Relaxed structures: MgIn2GeN4

In MgIn2GeN4, one Mg atom in 5 was replaced by Al or Cu. All runs used one cell of 40 atoms, in which the atoms and the lattice relaxed.

MgIn2GeN4 (I-42m), relaxed in r2SCAN+rVV10:
{"group": "I-42m", "cell": {"a": 4.828, "c": 9.266}, "sites": [["Ge", "2b", 0, 0, 0.5], ["In", "4d", 0, 0.5, 0.25], ["Mg", "2a", 0, 0, 0], ["N", "8i", 0.2298, 0.2298, 0.6108]]}

Al substituting for Mg in MgIn2GeN4 (I-42m), 1 in 5, relaxed in r2SCAN:
{"group": "I-4", "cell": {"a": 10.722, "c": 9.431}, "sites": [["Al", "2a", 0, 0, 0], ["Ge", "2b", 0, 0, 0.5], ["Ge", "8g", 0.0999, 0.296, 0.9975], ["In", "2c", 0, 0.5, 0.25], ["In", "2d", 0, 0.5, 0.75], ["In", "8g", 0.0996, 0.8001, 0.7495], ["In", "8g", 0.1003, 0.8018, 0.2511], ["Mg", "8g", 0.0975, 0.3015, 0.499], ["N", "8g", 0.0378, 0.6547, 0.8892], ["N", "8g", 0.0453, 0.1389, 0.6095], ["N", "8g", 0.05, 0.149, 0.103], ["N", "8g", 0.068, 0.6446, 0.3876], ["N", "8g", 0.2396, 0.2523, 0.8883]]}

Al substituting for Mg in MgIn2GeN4 (I-42m), 1 in 5, relaxed in PBEsol:
{"group": "I-4", "cell": {"a": 10.728, "c": 9.398}, "sites": [["Al", "2a", 0, 0, 0], ["Ge", "2b", 0, 0, 0.5], ["Ge", "8g", 0.1, 0.2961, 0.9975], ["In", "2c", 0, 0.5, 0.25], ["In", "2d", 0, 0.5, 0.75], ["In", "8g", 0.0995, 0.8001, 0.7496], ["In", "8g", 0.1003, 0.8018, 0.251], ["Mg", "8g", 0.0975, 0.3015, 0.4989], ["N", "8g", 0.0381, 0.6545, 0.889], ["N", "8g", 0.0454, 0.1391, 0.6098], ["N", "8g", 0.05, 0.1491, 0.1034], ["N", "8g", 0.0676, 0.6448, 0.3872], ["N", "8g", 0.2399, 0.2523, 0.8879]]}

Al substituting for Mg in MgIn2GeN4 (I-42m), 1 in 5, relaxed in r2SCAN+rVV10:
{"group": "I-4", "cell": {"a": 10.698, "c": 9.407}, "sites": [["Al", "2a", 0, 0, 0], ["Ge", "2b", 0, 0, 0.5], ["Ge", "8g", 0.0999, 0.296, 0.9975], ["In", "2c", 0, 0.5, 0.25], ["In", "2d", 0, 0.5, 0.75], ["In", "8g", 0.0998, 0.8001, 0.7495], ["In", "8g", 0.1001, 0.8018, 0.2511], ["Mg", "8g", 0.0975, 0.3016, 0.499], ["N", "8g", 0.038, 0.6546, 0.8893], ["N", "8g", 0.0453, 0.1391, 0.6094], ["N", "8g", 0.05, 0.149, 0.103], ["N", "8g", 0.0678, 0.6447, 0.3877], ["N", "8g", 0.2398, 0.2521, 0.8885]]}

Cu substituting for Mg in MgIn2GeN4 (I-42m), 1 in 5, spin-polarized, relaxed in r2SCAN:
{"group": "I-4", "cell": {"a": 10.828, "c": 9.228}, "sites": [["Cu", "2a", 0, 0, 0], ["Ge", "2b", 0, 0, 0.5], ["Ge", "8g", 0.1016, 0.3021, 0.9979], ["In", "2c", 0, 0.5, 0.25], ["In", "2d", 0, 0.5, 0.75], ["In", "8g", 0.0984, 0.8018, 0.7548], ["In", "8g", 0.0994, 0.8015, 0.2458], ["Mg", "8g", 0.0996, 0.2986, 0.4998], ["N", "8g", 0.0378, 0.6529, 0.8901], ["N", "8g", 0.0459, 0.137, 0.6125], ["N", "8g", 0.054, 0.1618, 0.1032], ["N", "8g", 0.0622, 0.6474, 0.3873], ["N", "8g", 0.2393, 0.2563, 0.8869]]}

Cu substituting for Mg in MgIn2GeN4 (I-42m), 1 in 5, spin-polarized, relaxed in PBEsol:
{"group": "I-4", "cell": {"a": 10.823, "c": 9.204}, "sites": [["Cu", "2a", 0, 0, 0], ["Ge", "2b", 0, 0, 0.5], ["Ge", "8g", 0.1017, 0.3019, 0.998], ["In", "2c", 0, 0.5, 0.25], ["In", "2d", 0, 0.5, 0.75], ["In", "8g", 0.0983, 0.802, 0.7552], ["In", "8g", 0.0992, 0.8018, 0.2455], ["Mg", "8g", 0.0995, 0.2986, 0.4997], ["N", "8g", 0.0381, 0.6527, 0.8899], ["N", "8g", 0.0459, 0.1374, 0.6128], ["N", "8g", 0.0537, 0.1607, 0.1028], ["N", "8g", 0.0622, 0.6475, 0.3867], ["N", "8g", 0.2397, 0.2562, 0.8865]]}

Cu substituting for Mg in MgIn2GeN4 (I-42m), 1 in 5, spin-polarized, relaxed in r2SCAN+rVV10:
{"group": "I-4", "cell": {"a": 10.805, "c": 9.197}, "sites": [["Cu", "2a", 0, 0, 0], ["Ge", "2b", 0, 0, 0.5], ["Ge", "8g", 0.1017, 0.3022, 0.9979], ["In", "2c", 0, 0.5, 0.25], ["In", "2d", 0, 0.5, 0.75], ["In", "8g", 0.0984, 0.8019, 0.755], ["In", "8g", 0.0993, 0.8016, 0.2457], ["Mg", "8g", 0.0996, 0.2985, 0.4998], ["N", "8g", 0.038, 0.6528, 0.8903], ["N", "8g", 0.0459, 0.1371, 0.6125], ["N", "8g", 0.054, 0.1615, 0.1027], ["N", "8g", 0.062, 0.6475, 0.3874], ["N", "8g", 0.2395, 0.2563, 0.887]]}
